Relaxed structures: Li4GeO4

In Li4GeO4, a fraction x of the Ge atoms was replaced by Sn. Every composition used one cell of 18 atoms with 2 of these sites, and the atoms and the lattice relaxed.

Li4GeO4 (Cmcm), relaxed in mBEEF (VASP):
{"group": "Cmcm", "cell": {"a": 7.745, "b": 7.287, "c": 6.01}, "sites": [["Ge", "4c", 0, 0.3366, 0.25], ["Li", "8e", 0.162, 0, 0], ["Li", "8g", 0.1482, 0.2737, 0.75], ["O", "8f", 0, 0.2023, 0.0057], ["O", "8g", 0.1945, 0.461, 0.25]]}

Li8SnGeO8 (Amm2), relaxed in PBEsol (VASP):
{"group": "Amm2", "cell": {"a": 6.199, "b": 7.971, "c": 7.32}, "sites": [["Ge", "2b", 0.5, 0, 0.6563], ["Li", "4d", 0, 0.1461, 0.735], ["Li", "4e", 0.5, 0.1471, 0.2698], ["Li", "8f", 0.2588, 0.1589, 0.9987], ["O", "4c", 0.259, 0, 0.7902], ["O", "4c", 0.2649, 0, 0.1978], ["O", "4d", 0, 0.2164, 0.4752], ["O", "4e", 0.5, 0.1921, 0.5334], ["Sn", "2a", 0, 0, 0.3458]]}

Li4SnO4 (Cmcm), relaxed in mBEEF (VASP):
{"group": "Cmcm", "cell": {"a": 8.145, "b": 7.228, "c": 6.345}, "sites": [["Li", "8e", 0.1579, 0, 0], ["Li", "8g", 0.1485, 0.2587, 0.75], ["O", "8f", 0, 0.2058, 0.5125], ["O", "8g", 0.2147, 0.4796, 0.25], ["Sn", "4c", 0, 0.3529, 0.25]]}
